Relaxed structures: Y2ScInN4

In Y2ScInN4, one N atom in 16 (next to 1 In, 2 Sc and 3 Y) was replaced by C, O or Si. All runs used one cell of 32 atoms, in which the atoms and the lattice relaxed.

C substituting for N (next to 1 In, 2 Sc and 3 Y) in Y2ScInN4 (I-4m2), 1 in 16, spin-polarized, relaxed in PBE:
32
Lattice="-4.8185 4.8062 0 -4.8185 -4.8062 0 0 -4.8062 9.4531" pbc="T T T"
In -4.818 -4.806 0.015
Y -2.409 -2.403 -0.001
Y -2.409 2.403 -0.001
N -7.262 0 0.108
N -2.375 0 0.108
N -7.228 -2.403 2.35
N -2.409 -2.403 2.35
N -4.818 0 2.34
N -4.818 -4.806 2.404
Y -4.818 -2.406 2.359
Sc -7.236 0 2.362
Sc -2.401 0 2.362
Y -4.818 2.406 2.359
N -7.218 0 4.622
N -2.419 0 4.622
Y -4.818 -4.806 4.722
In -7.228 -2.403 4.731
In -2.409 -2.403 4.731
Y -4.818 0 4.705
N -4.818 -7.216 4.812
N -4.818 -2.397 4.812
Sc -4.818 -7.208 7.087
Y -7.266 -4.806 7.087
C -4.818 -4.806 7.121
Y -2.371 -4.806 7.087
N -7.228 -2.403 7.102
Sc -4.818 -2.404 7.087
N -2.409 -2.403 7.102
N -4.818 0 7.061
N -4.818 -7.246 9.375
In -4.818 -4.806 9.441
N -4.818 -2.366 9.375

O substituting for N (next to 1 In, 2 Sc and 3 Y) in Y2ScInN4 (I-4m2), 1 in 16, relaxed in PBE:
32
Lattice="-4.773 4.7924 0 -4.773 -4.7924 0 0 -4.7924 9.4993" pbc="T T T"
In -4.773 -4.792 0.015
N -7.14 0 0.068
In -4.773 0 0.134
N -2.406 0 0.068
N -4.773 -4.792 2.383
N -7.16 -2.396 2.361
Y -4.773 -2.398 2.383
N -2.387 -2.396 2.361
Sc -7.164 0 2.383
N -4.773 0 2.417
Sc -2.382 0 2.383
Y -4.773 2.398 2.383
Y -4.773 -4.792 4.717
In -7.16 -2.396 4.742
In -2.387 -2.396 4.742
N -7.17 0 4.671
Y -4.773 0 4.736
N -2.376 0 4.671
N -4.773 -7.186 4.857
N -4.773 -2.399 4.857
O -4.773 -4.792 7.049
Sc -4.773 -7.277 7.122
Y -7.14 -4.792 7.118
Y -2.406 -4.792 7.118
N -7.16 -2.396 7.125
N -2.387 -2.396 7.125
Sc -4.773 -2.308 7.122
N -4.773 0 7.121
N -4.773 -7.157 9.384
N -4.773 -2.427 9.384
Y -7.16 -2.396 9.496
Y -2.387 -2.396 9.496

Si substituting for N (next to 1 In, 2 Sc and 3 Y) in Y2ScInN4 (I-4m2), 1 in 16, spin-polarized, relaxed in PBE:
32
Lattice="-4.8978 4.8478 0.0082 -4.9095 -4.8596 0.0101 -0.0237 -4.8556 9.5719" pbc="T T T"
In -4.922 -4.854 0.128
N -7.426 -0.014 0.16
In -4.994 0.015 0.246
N -2.355 -0.006 0.154
N -7.367 -2.549 2.391
N -2.463 -2.535 2.38
Y -4.933 -2.443 2.373
N -4.831 -0.007 2.404
Sc -7.464 0.082 2.39
Sc -2.496 0.083 2.363
Y -4.925 2.461 2.375
N -4.835 -4.855 2.474
Y -4.938 -4.86 4.704
N -7.346 -0.037 4.692
Y -4.919 -0.009 4.679
N -2.474 -0.03 4.684
In -7.38 -2.434 4.791
In -2.477 -2.425 4.777
N -4.923 -7.312 4.866
N -4.915 -2.418 4.865
Sc -4.961 -7.444 7.117
Y -7.541 -4.869 7.145
Y -2.296 -4.858 7.112
Sc -4.929 -2.292 7.12
N -4.915 -0.01 7.076
N -7.341 -2.449 7.182
N -2.447 -2.44 7.175
Si -4.908 -4.873 7.377
N -4.938 -7.39 9.537
Y -2.505 -7.256 9.537
Y -2.493 -2.442 9.54
N -4.93 -2.321 9.541
